Crystal record: Ga7P4As2Sb (Cm)

The starting structure is that of GaP (F-43m), with 1/7 of the P replaced by Sb and 2/7 of the P replaced by As in one ordered arrangement.

Method
We optimised the atoms and lattice with plane-wave PBEsol in VASP, keeping the symmetry. We then ran the hybrid PBE0 (VASP) on the result.

Computing times, on virtual CPUs of a shared server
Method | k-points | One run
PBEsol (VASP) | 7×7×2 | not given
r2SCAN (GPAW) | 7×7×2 | 21 min on 8 CPUs
PBE0 (VASP) | 4×4×1 | not given
One run is the wall time to compute the 14-atom cell from scratch, at fixed geometry with those k-points, plus any analysis of its bands, orbitals and charges, which differs between methods.

The PBE0 k-mesh misses a band edge, which was reached by a step of 0.19 eV along the PBEsol bands. The formation energy's elemental references include orthorhombic P.

Structure
data_Ga7P4As2Sb
_symmetry_space_group_name_H-M 'Cm'
_symmetry_Int_Tables_number 8
_cell_length_a 13.101
_cell_length_b 3.956
_cell_length_c 11.87
_cell_angle_alpha 90
_cell_angle_beta 95.73
_cell_angle_gamma 90
loop_
_atom_site_label
_atom_site_fract_x
_atom_site_fract_y
_atom_site_fract_z
P1 0.9639 0 0.6003
P2 0.1078 0 0.1914
P3 0.6783 0 0.4684
P4 0.2524 0 0.7397
Ga1 0.0022 0 0.0203
Ga2 0.5747 0 0.2933
Ga3 0.1407 0 0.5691
Ga4 0.7274 0 0.8454
Ga5 0.2781 0 0.1436
Ga6 0.8535 0 0.4307
Ga7 0.424 0 0.6982
As1 0.3909 0 0.3215
As2 0.8189 0 0.0362
Sb1 0.5378 0 0.8919

Properties
Property | PBEsol | PBE0
Band gap (eV) | 0.71 | 2.18
Formation energy (eV/atom) | −0.314 | n/a
Volume per atom (Å³) | 21.86 | n/a

In PBEsol the gap is direct; the valence edge is mainly Sb p and Ga p; the conduction edge is mainly Ga s and P s. The tight-binding model GFN1-xTB disagrees on the volume per atom, giving 23.69 Å³. Local-orbital PBE+D4 in the program CP2K has no result, as its relaxation didn't settle in 14 steps.

Stability
At 0 K, the machine-learned potential SevenNet-l3i5 finds no imaginary vibration in a supercell of 56 atoms.